Ba3Ru2CoO9 (P-3m1)

The starting structure is Materials Project mp-19058.

Method
VASP relaxed the atoms and the lattice in PBE+U, with PBE PAW potentials (O, Co, Ru_pv, Ba_sv_GW), a 520 eV cutoff, Gaussian smearing of 0.05 eV, U = 3.32 eV on Co d and 5×5×2 k-points along the computed cell's own vectors. r2SCAN was run once at that geometry, with no U, from the same starting spins. The spins are collinear and spin–orbit coupling is left out, so no moment has an orbital part. An atom's moment is the part within a sphere round it, so the atoms' moments needn't add up to the cell's. In a test, such moments on V to Ni lay typically 0.2 to 0.4 μB from measured ordered moments. In a test, a search of spin orders like the one below ended with antiparallel spins for three in four known antiferromagnets, and with parallel ones for seven in eight ferromagnets.

Computing times, on virtual CPUs of a shared Intel Xeon server
Method | k-points | Work | Runs | Total CPU time
PBE+U (VASP) | 5×5×2 | 1 cell of 30 atoms, relaxed | 18 | 43 h
r2SCAN (VASP) | 5×5×2 | 1 cell of 30 atoms, fixed geometry | 1 | 6.7 h
A total includes any relaxation, mostly from another method's geometry, and further runs for band edges, spin states, other properties or references, whose cells and meshes can differ.

The relaxed crystal lies within 0.1 Å of the higher symmetry P63/mmc. In a test of crystals so near a higher symmetry, about one in twenty had stopped over 1 meV per atom short of its minimum. The PBE+U formation energy is against the pure elements, each relaxed by the same method but with no U on Co. It includes the fitted corrections of Wang et al. (2021) that the Materials Project uses: −0.687 eV for each O and −1.638 eV for each Co. In a test on known compounds, such values lay typically 0.05 eV per atom from measured enthalpies, and over 0.18 in one case of ten. It doesn't show whether the crystal is stable against other compounds.

Structure
The crystal is trigonal (P-3m1). Its 30-atom cell in fractional coordinates:
a, b, c = 5.816, 5.816, 14.039 Å; α, β, γ = 90°, 90°, 120°
O 0.492 0.9843 0.2498
O 0.5071 0.0145 0.7495
O 0.0147 0.5069 0.2498
O 0.9845 0.4918 0.7495
O 0.5071 0.4918 0.7495
O 0.492 0.5069 0.2498
O 0.1722 0.3445 0.4146
O 0.8265 0.6532 0.9139
O 0.827 0.6542 0.5847
O 0.1727 0.3455 0.0853
O 0.1722 0.8268 0.4146
O 0.8265 0.1724 0.9139
O 0.3447 0.1719 0.5847
O 0.6534 0.8263 0.0853
O 0.827 0.1719 0.5847
O 0.1727 0.8263 0.0853
O 0.6545 0.8268 0.4146
O 0.3457 0.1724 0.9139
Co 0.9996 0.9994 0.4996
Co 0.9996 0.9994 0.9996
Ru 0.6663 0.3327 0.6604
Ru 0.3329 0.666 0.1611
Ru 0.3329 0.666 0.3389
Ru 0.6663 0.3327 0.8381
Ba 0.9996 0.9994 0.2489
Ba 0.9996 0.9994 0.7504
Ba 0.6663 0.3327 0.4118
Ba 0.3329 0.666 0.9119
Ba 0.3329 0.666 0.5874
Ba 0.6663 0.3327 0.0874

Spin moments in μB, in the same order of atoms:
PBE+U: 0.08 0.08 0.08 0.08 0.08 0.08 0.17 0.11 0.17 0.11 0.17 0.12 0.17 0.11 0.17 0.12 0.17 0.11 2.75 −2.69 1.25 1.18 1.25 1.18 0.01 0.01 0.01 0.01 0.01 0.01
r2SCAN: 0.08 0.08 0.08 0.08 0.08 0.08 0.19 0.06 0.19 0.06 0.19 0.07 0.19 0.06 0.19 0.07 0.19 0.06 2.75 −2.73 1.46 1.21 1.46 1.21 0.00 0.00 0.00 0.00 0.00 0.00

Results
Property | Method and value
Net spin moment of the 30-atom cell | PBE+U gives 8.00 μB, r2SCAN gives 7.98 μB
Formation energy | PBE+U gives −2.249 eV/atom
Volume | PBE+U gives 13.71 Å³ per atom

In PBE+U the state given has antiparallel spins that don't cancel, and a gap at the computed k-points. Its spins started with sizes of 4 μB on Co and 2 μB on Ru. The crystal was first relaxed from a start with parallel spins, and two other patterns of signs were then tried at that geometry. The lower lay 20 meV per atom of Co or Ru below the first state, so it was relaxed in its turn and was taken further. The first had parallel spins, with a net moment of 12.88 μB for this cell. An order that wasn't tried may lie lower. While the symmetry was kept, the lowest of these states had partly filled d levels and no gap. So it was relaxed again with no symmetry, which lets the d orbitals fill otherwise. That lowered it by 31 meV per atom, and gave the structure and values here. The orders weren't compared again. Any distortions of under 0.02 Å were then averaged out. The crystal started in the space group P63/mmc and ended in P-3m1. That change may belong to this one state at 0 K, and need not be seen in a sample.